Trigonal BaSnS3 from first principles

This crystal was modelled from SrGeS3 (R3m; itself made from Bi2Se3 by substitution) by replacing Ge by Sn, then replacing Sr by Ba.

Structure relaxed by PBE in the program VASP. Relaxed separately: the machine-learned potential PET-OMat-S.

Computing times, on virtual CPUs of a shared server
Method | k-points | One run
PBE (VASP) | 11×11×11 | 4 min on 2 CPUs
PET-OMat-S | n/a | under 1 s on 1 CPU
One run is the wall time to compute the 5-atom cell from scratch, at fixed geometry with those k-points, plus any analysis of its bands, orbitals and charges, which differs between methods.

A machine-learned potential finds that this structure, once disturbed, distorts and gains at least 254 meV per atom. The formation energy's elemental references include the S8 molecule.

The crystal is trigonal (R3m). Its primitive cell in extended XYZ format, in Å:
5
Lattice="-4.1986 0 0 2.0993 -3.6361 0 2.0993 1.212 8.7202" pbc="T T T"
S 0 -2.424 8.351
S 0 -2.424 3.607
S 0 0 5.567
Sn 2.099 -1.212 6.76
Ba -2.099 -1.212 1.874

Property | PBE | PET-OMat-S
Band gap (eV) | 0.10 | n/a
Formation energy (eV/atom) | −0.674 | −0.688
Volume per atom (Å³) | 26.63 | 26.33

At 0 K, PET-OMat-S finds it unstable against strain.